Relaxed structures: SnP

The crystal structure of SnP was changed from I4mm to WC type, rocksalt or P-3m1. The composition was held, and the atoms and the lattice relaxed within each structure's symmetry.

SnP (I4mm), relaxed in PBEsol (GPAW):
{"group": "I4mm", "cell": {"a": 3.819, "c": 5.91}, "sites": [["P", "2a", 0, 0, 0.565], ["Sn", "2a", 0, 0, 0.007]]}

SnP (P-6m2), relaxed in PBEsol (GPAW):
{"group": "P-6m2", "cell": {"a": 3.703, "c": 3.542}, "sites": [["P", "1d", "1/3", "2/3", 0.5], ["Sn", "1a", 0, 0, 0]]}

SnP (Fm-3m), relaxed in PBEsol (GPAW):
{"group": "Fm-3m", "cell": {"a": 5.51}, "sites": [["P", "4a", 0, 0, 0], ["Sn", "4b", 0, 0, 0.5]]}
